Relaxed structures: Pd4Te

Films of Pd4Te with (010) faces were cut to different thicknesses. Each has the bulk's composition, and bare surfaces. The in-plane lattice was held at the bulk's, and all atoms relaxed.

The (010) surface of Pd4Te (Fdd2), 6.6 Å film, relaxed in PBEsol (VASP):
10
Lattice="5.0399 0 0 -2.5199 4.8064 0 0 0 19.0367" pbc="T T F"
Pd -0.893 2.884 6.735
Pd 0.367 0.481 7.474
Te 1.627 2.884 7.557
Pd 3.525 1.68 9.062
Pd -0.272 4.088 9.062
Pd 0.988 1.685 9.975
Pd 2.265 4.083 9.975
Te 2.887 0.481 11.48
Pd -0.893 2.884 11.563
Pd 0.367 0.481 12.301

The (010) surface of Pd4Te (Fdd2), 13.2 Å film, relaxed in PBEsol (VASP):
20
Lattice="5.0399 0 0 -2.5199 4.8064 0 0 0 25.6553" pbc="T T F"
Te 2.477 1.614 6.813
Pd -1.878 4.074 7.344
Pd 0.092 1.895 7.795
Pd 0.603 4.465 8.328
Pd 2.915 2.266 9.362
Pd 0.186 0.134 9.894
Pd 0.478 2.758 10.5
Te 2.446 0.392 11.073
Pd 3.129 3.171 11.992
Pd 4.558 0.858 12.453
Pd 0.778 3.261 13.202
Pd 1.869 0.768 13.663
Te -1.334 2.795 14.583
Pd 4.258 0.355 15.155
Pd 1.446 2.538 15.762
Pd -0.865 4.669 16.294
Pd -0.657 2.062 17.328
Pd 1.352 4.298 17.86
Pd 1.902 1.671 18.311
Te -1.303 4.017 18.843
